Relaxed structures: Sn3N4

One point defect at a time was put into Sn3N4: N vacancy (site 3 of 4); Sn vacancy (site 1 of 2); Sn vacancy (site 2 of 2). The perfect cell has 28 atoms. Its lattice was held, and the atoms relaxed.

A neutral N vacancy (site 3 of 4) in Sn3N4 (P31c), 28-atom cell, relaxed in PBEsol:
{"group": "P3", "cell": {"a": 9.106, "c": 6.59}, "sites": [["N", "1a", 0, 0, 0.5254], ["N", "1b", "1/3", "2/3", 0.1575], ["N", "1c", "2/3", "1/3", 0.6562], ["N", "3d", 0.0087, 0.3216, 0.2689], ["N", "3d", 0.0448, 0.6569, 0.4988], ["N", "3d", 0.3255, 0.0173, 0.7705], ["N", "3d", 0.3883, 0.3405, 0.0012], ["Sn", "3d", 0.0838, 0.574, 0.225], ["Sn", "3d", 0.0851, 0.2554, 0.5279], ["Sn", "3d", 0.2404, 0.0809, 0.0271], ["Sn", "3d", 0.5084, 0.4229, 0.727]]}

A neutral Sn vacancy (site 1 of 2) in Sn3N4 (P31c), 28-atom cell, spin-polarized, relaxed in PBEsol:
27
Lattice="0 -6.5903 0 7.8857 0 -4.5528 7.8857 0 4.5528" pbc="T T T"
N 5.308 -0.151 -2.916
N 10.507 -0.041 -2.758
Sn 8.43 -6.416 -2.674
N 5.258 -3.341 -2.679
Sn 7.295 -3.138 -2.634
Sn 4.604 -5.112 -1.874
Sn 11.136 -1.804 -1.933
N 7.88 -4.788 -1.583
N 7.942 -1.51 -1.605
N 13.069 -4.847 -1.308
N 12.971 -1.778 -0.942
Sn 2.064 -3.104 -0.549
N 10.447 -2.218 -0.055
N 5.254 -5.463 0.046
N 0.069 -3.045 -0.024
Sn 7.235 -5.079 0.339
Sn 8.511 -1.798 0.385
N 8.202 -6.589 1.284
N 2.951 -3.318 1.287
N 7.47 -3.293 1.327
Sn 11.956 -1.781 1.256
Sn 3.955 -5.091 1.589
N 10.41 -1.54 2.794
Sn 9.276 -6.434 3.031
N 10.491 -4.801 3
Sn 6.464 -3.228 3.128
N 7.868 -6.036 4.487

A neutral Sn vacancy (site 2 of 2) in Sn3N4 (P31c), 28-atom cell, spin-polarized, relaxed in PBEsol:
27
Lattice="0 -6.5903 0 7.8857 0 -4.5528 7.8857 0 4.5528" pbc="T T T"
N 5.396 -3.322 -2.682
Sn 8.613 -6.426 -2.591
Sn 7.454 -3.148 -2.614
Sn 4.617 -5.038 -1.904
N 7.918 -1.462 -1.559
N 7.908 -4.826 -1.532
N 12.979 -1.636 -0.835
Sn 2.058 -3.073 -0.512
Sn 13.817 -6.409 -0.415
N 0.051 -6.354 0.009
N 5.251 -5.405 -0.015
Sn 7.203 -5.037 0.406
N 10.313 -2.635 0.408
Sn 8.447 -1.756 0.398
Sn 12.046 -1.838 1.212
N 7.328 -3.192 1.302
N 8.159 -6.572 1.372
N 12.836 -6.54 1.366
N 2.624 -3.471 1.427
N 2.67 -0.054 1.373
Sn 3.949 -5.059 1.512
N 5.41 -4.874 2.942
N 10.478 -4.726 2.926
N 10.542 -1.5 2.858
Sn 9.342 -6.411 3.061
Sn 6.381 -3.081 3.119
N 7.933 -3.097 4.491
